Relaxed structures: NaBeAs

In NaBeAs, every Na atom was replaced by K, Rb or Cs. Each began in the structure of NaBeAs, and the atoms and the lattice relaxed within its symmetry.

KBeAs (P-6m2), relaxed in MS2 (GPAW):
{"group": "P-6m2", "cell": {"a": 3.869, "c": 5.216}, "sites": [["As", "1d", "1/3", "2/3", 0.5], ["Be", "1b", 0, 0, 0.5], ["K", "1e", "2/3", "1/3", 0]]}

RbBeAs (P-6m2), relaxed in MS2 (GPAW):
{"group": "P-6m2", "cell": {"a": 3.895, "c": 5.548}, "sites": [["As", "1d", "1/3", "2/3", 0.5], ["Be", "1b", 0, 0, 0.5], ["Rb", "1e", "2/3", "1/3", 0]]}

CsBeAs (P-6m2), relaxed in PBEsol (Quantum ESPRESSO):
{"group": "P-6m2", "cell": {"a": 3.89, "c": 5.828}, "sites": [["As", "1d", "1/3", "2/3", 0.5], ["Be", "1b", 0, 0, 0.5], ["Cs", "1e", "2/3", "1/3", 0]]}

CsBeAs (P-6m2), relaxed in MS2 (GPAW):
{"group": "P-6m2", "cell": {"a": 3.911, "c": 5.924}, "sites": [["As", "1d", "1/3", "2/3", 0.5], ["Be", "1b", 0, 0, 0.5], ["Cs", "1e", "2/3", "1/3", 0]]}
